Relaxed structures: Cs2SnBrI3

In Cs2SnBrI3, one I atom in 15 (6-fold site) was replaced by S, Se or Te. All runs used one cell of 35 atoms, in which the atoms and the lattice relaxed.

Cs2SnBrI3 (Immm), relaxed in r2SCAN:
{"group": "Immm", "cell": {"a": 5.837, "b": 6.161, "c": 19.422}, "sites": [["Br", "2b", 0, 0.5, 0.5], ["Cs", "4i", 0, 0, 0.362], ["I", "2d", 0, 0.5, 0], ["I", "4i", 0, 0, 0.1637], ["Sn", "2a", 0, 0, 0]]}

S substituting for I (6-fold site) in Cs2SnBrI3 (Immm), 1 in 15, relaxed in r2SCAN:
{"group": "C2/m", "cell": {"a": 18.383, "b": 19.369, "c": 13.035, "beta": 133.95}, "sites": [["Br", "2c", 0, 0, 0.5], ["Br", "4i", 0.0951, 0.5, 0.8921], ["Br", "4i", 0.203, 0, 0.3036], ["Cs", "4g", 0, 0.1378, 0], ["Cs", "8j", 0.0977, 0.3662, 0.4053], ["Cs", "8j", 0.2006, 0.1384, 0.8021], ["I", "4g", 0, 0.3366, 0], ["I", "4i", 0.1134, 0, 0.9202], ["I", "4i", 0.2054, 0.5, 0.3047], ["I", "8j", 0.0948, 0.1636, 0.3918], ["I", "8j", 0.1925, 0.3371, 0.7894], ["S", "2d", 0, 0.5, 0.5], ["Sn", "2b", 0, 0.5, 0], ["Sn", "4i", 0.0908, 0, 0.3857], ["Sn", "4i", 0.1697, 0.5, 0.7554]]}

S substituting for I (6-fold site) in Cs2SnBrI3 (Immm), 1 in 15, relaxed in PBEsol (doubtful: it relaxed to a cell whose proportions differ from the given one's by over 8%):
{"group": "C2/m", "cell": {"a": 18.158, "b": 18.973, "c": 12.877, "beta": 134.06}, "sites": [["Br", "2c", 0, 0, 0.5], ["Br", "4i", 0.0968, 0.5, 0.8946], ["Br", "4i", 0.2012, 0, 0.3007], ["Cs", "4g", 0, 0.1378, 0], ["Cs", "8j", 0.0962, 0.367, 0.4068], ["Cs", "8j", 0.2006, 0.1377, 0.8014], ["I", "4g", 0, 0.3358, 0], ["I", "4i", 0.1139, 0, 0.9223], ["I", "4i", 0.2047, 0.5, 0.3068], ["I", "8j", 0.0928, 0.1646, 0.3897], ["I", "8j", 0.1938, 0.336, 0.7913], ["S", "2d", 0, 0.5, 0.5], ["Sn", "2b", 0, 0.5, 0], ["Sn", "4i", 0.0904, 0, 0.3855], ["Sn", "4i", 0.1719, 0.5, 0.7589]]}

Se substituting for I (6-fold site) in Cs2SnBrI3 (Immm), 1 in 15, relaxed in r2SCAN:
{"group": "C2/m", "cell": {"a": 18.4, "b": 19.385, "c": 13.057, "beta": 133.76}, "sites": [["Br", "2c", 0, 0, 0.5], ["Br", "4i", 0.099, 0.5, 0.8982], ["Br", "4i", 0.1995, 0, 0.2984], ["Cs", "4g", 0, 0.138, 0], ["Cs", "8j", 0.0976, 0.3653, 0.4055], ["Cs", "8j", 0.2007, 0.1383, 0.8012], ["I", "4g", 0, 0.3367, 0], ["I", "4i", 0.1107, 0, 0.9164], ["I", "4i", 0.2035, 0.5, 0.3053], ["I", "8j", 0.0956, 0.1635, 0.3934], ["I", "8j", 0.1968, 0.337, 0.7959], ["Se", "2d", 0, 0.5, 0.5], ["Sn", "2b", 0, 0.5, 0], ["Sn", "4i", 0.0926, 0, 0.3885], ["Sn", "4i", 0.1769, 0.5, 0.7666]]}

Se substituting for I (6-fold site) in Cs2SnBrI3 (Immm), 1 in 15, relaxed in PBEsol (doubtful: it relaxed to a cell whose proportions differ from the given one's by over 8%):
{"group": "C2/m", "cell": {"a": 18.173, "b": 18.992, "c": 12.895, "beta": 133.81}, "sites": [["Br", "2c", 0, 0, 0.5], ["Br", "4i", 0.1008, 0.5, 0.9008], ["Br", "4i", 0.198, 0, 0.2961], ["Cs", "4g", 0, 0.1379, 0], ["Cs", "8j", 0.0961, 0.3659, 0.406], ["Cs", "8j", 0.2008, 0.1377, 0.8008], ["I", "4g", 0, 0.336, 0], ["I", "4i", 0.1109, 0, 0.9173], ["I", "4i", 0.203, 0.5, 0.3066], ["I", "8j", 0.094, 0.1644, 0.3919], ["I", "8j", 0.198, 0.3361, 0.7972], ["Se", "2d", 0, 0.5, 0.5], ["Sn", "2b", 0, 0.5, 0], ["Sn", "4i", 0.0923, 0, 0.3884], ["Sn", "4i", 0.1789, 0.5, 0.7694]]}

Te substituting for I (6-fold site) in Cs2SnBrI3 (Immm), 1 in 15, relaxed in r2SCAN:
{"group": "C2/m", "cell": {"a": 18.427, "b": 19.444, "c": 13.09, "beta": 133.31}, "sites": [["Br", "2c", 0, 0, 0.5], ["Br", "4i", 0.1055, 0.5, 0.9084], ["Br", "4i", 0.194, 0, 0.2903], ["Cs", "4g", 0, 0.1381, 0], ["Cs", "8j", 0.099, 0.3621, 0.4033], ["Cs", "8j", 0.2009, 0.1383, 0.8002], ["I", "4g", 0, 0.337, 0], ["I", "4i", 0.1059, 0, 0.9083], ["I", "4i", 0.2006, 0.5, 0.3052], ["I", "8j", 0.0977, 0.1629, 0.3969], ["I", "8j", 0.2036, 0.3372, 0.8058], ["Sn", "2b", 0, 0.5, 0], ["Sn", "4i", 0.0956, 0, 0.3929], ["Sn", "4i", 0.1878, 0.5, 0.7832], ["Te", "2d", 0, 0.5, 0.5]]}

Te substituting for I (6-fold site) in Cs2SnBrI3 (Immm), 1 in 15, relaxed in PBEsol (doubtful: it relaxed to a cell whose proportions differ from the given one's by over 8%):
{"group": "C2/m", "cell": {"a": 18.201, "b": 19.055, "c": 12.923, "beta": 133.33}, "sites": [["Br", "2c", 0, 0, 0.5], ["Br", "4i", 0.1072, 0.5, 0.911], ["Br", "4i", 0.1928, 0, 0.2884], ["Cs", "4g", 0, 0.1378, 0], ["Cs", "8j", 0.0984, 0.3625, 0.4036], ["Cs", "8j", 0.2012, 0.1379, 0.8008], ["I", "4g", 0, 0.3362, 0], ["I", "4i", 0.1056, 0, 0.9083], ["I", "4i", 0.2002, 0.5, 0.3056], ["I", "8j", 0.0974, 0.1637, 0.3969], ["I", "8j", 0.2049, 0.3364, 0.8077], ["Sn", "2b", 0, 0.5, 0], ["Sn", "4i", 0.0957, 0, 0.3933], ["Sn", "4i", 0.1892, 0.5, 0.7852], ["Te", "2d", 0, 0.5, 0.5]]}
